Computed properties of YTaS4 (P-4m2)

YTaS4 was modelled from ScNbO4 (P-4m2; itself made from HfO2 by substitution) by replacing Sc by In, then replacing Nb by Ta, then replacing In by Y, then replacing O by S.

Method
Structure relaxed by PBEsol in the program VASP. Also run on that structure: the hybrid HSEsol (VASP). Relaxed separately: the machine-learned potential MACE-MPA-0.

Computing times, on virtual CPUs of a shared server
Method | k-points | One run
PBEsol (VASP) | 8×8×5 | not given
r2SCAN (GPAW) | 8×8×5 | 4.2 min on 6 CPUs
HSEsol (VASP) | 4×4×3 | not given
MACE-MPA-0 | n/a | under 1 s on 1 CPU
One run is the wall time to compute the 6-atom cell from scratch, at fixed geometry with those k-points, plus any analysis of its bands, orbitals and charges, which differs between methods.

A machine-learned potential finds that this structure, once disturbed, distorts and gains at least 188 meV per atom. The HSEsol k-mesh misses a band edge, which was reached by a step of 0.14 eV along the PBEsol bands. The formation energy's elemental references include the S8 molecule.

Properties
Property | PBEsol | HSEsol | MACE-MPA-0
Band gap (eV) | 0.00 | 0.25 | n/a
Formation energy (eV/atom) | −1.160 | n/a | −1.104
Volume per atom (Å³) | 20.35 | n/a | 20.61
Highest TO phonon at Γ (cm⁻¹) | 363 | n/a | 314

It has no band gap in PBEsol.

Stability
At 0 K, PBEsol finds it unstable, with imaginary vibration at the zone centre (down to 77i cm⁻¹).

Structure
data_YTaS4
_symmetry_space_group_name_H-M 'P-4m2'
_symmetry_Int_Tables_number 115
_cell_length_a 4.329
_cell_length_b 4.329
_cell_length_c 6.517
_cell_angle_alpha 90
_cell_angle_beta 90
_cell_angle_gamma 90
loop_
_atom_site_label
_atom_site_fract_x
_atom_site_fract_y
_atom_site_fract_z
S1 0.5 0 0.269
S2 0 0.5 0.1765
Y1 0.5 0.5 0.5
Ta1 0 0 0

Y has 8 S at 2.64 to 3.02 Å; Ta has 8 S at 2.45 to 2.79 Å.